Crystal record: PtIr5Si3 (Amm2)

PtIr5Si3 was built from PtPd5Si3 (Amm2; itself made from Pd2Si by substitution) by replacing Pd by Ir.

Method
Structure relaxed by PBEsol in the program Quantum ESPRESSO. Relaxed separately: the machine-learned potential SevenNet-0 and PBE (VASP).

Computing times, on virtual CPUs of a shared server
Method | k-points | One run
PBEsol (Quantum ESPRESSO) | 10×6×6 | 2.9 min on 8 CPUs
PBE (VASP) | 10×6×6 | not given
r2SCAN (VASP) | 10×6×6 | not given
SevenNet-0 | n/a | under 1 s on 1 CPU
One run is the wall time to compute the 9-atom cell from scratch, at fixed geometry with those k-points, plus any analysis of its bands, orbitals and charges, which differs between methods.

A machine-learned potential finds that this structure, once disturbed, distorts and gains at least 9 meV per atom. The density of states is a broadened average over interpolated bands, and can be 20% or more from the value at the Fermi level itself.

Structure
data_PtIr5Si3
_symmetry_space_group_name_H-M 'Amm2'
_symmetry_Int_Tables_number 38
_cell_length_a 3.748
_cell_length_b 11.074
_cell_length_c 6.038
_cell_angle_alpha 90
_cell_angle_beta 90
_cell_angle_gamma 90
loop_
_atom_site_label
_atom_site_fract_x
_atom_site_fract_y
_atom_site_fract_z
Si1 0.5 0.1713 0.4893
Si2 0 0 0.0027
Ir1 0.5 0 0.2584
Ir2 0.5 0.3687 0.3611
Ir3 0 0.1893 0.2185
Pt1 0 0 0.601

Properties
Property | Method and value
Formation energy (eV/atom) | PBEsol gives −0.395, SevenNet-0 gives −0.506, PBE gives −0.371
Volume per atom (Å³) | PBEsol gives 13.92, SevenNet-0 gives 14.22, PBE gives 14.41
Density of states at E_F (states/eV per atom) | PBEsol gives 0.77, PBE gives 0.79

It has no band gap in PBEsol, and the states at the Fermi level are mainly Ir d.

Stability
At 0 K, SevenNet-0 finds it unstable, with imaginary vibration at the zone centre (down to 27i cm⁻¹).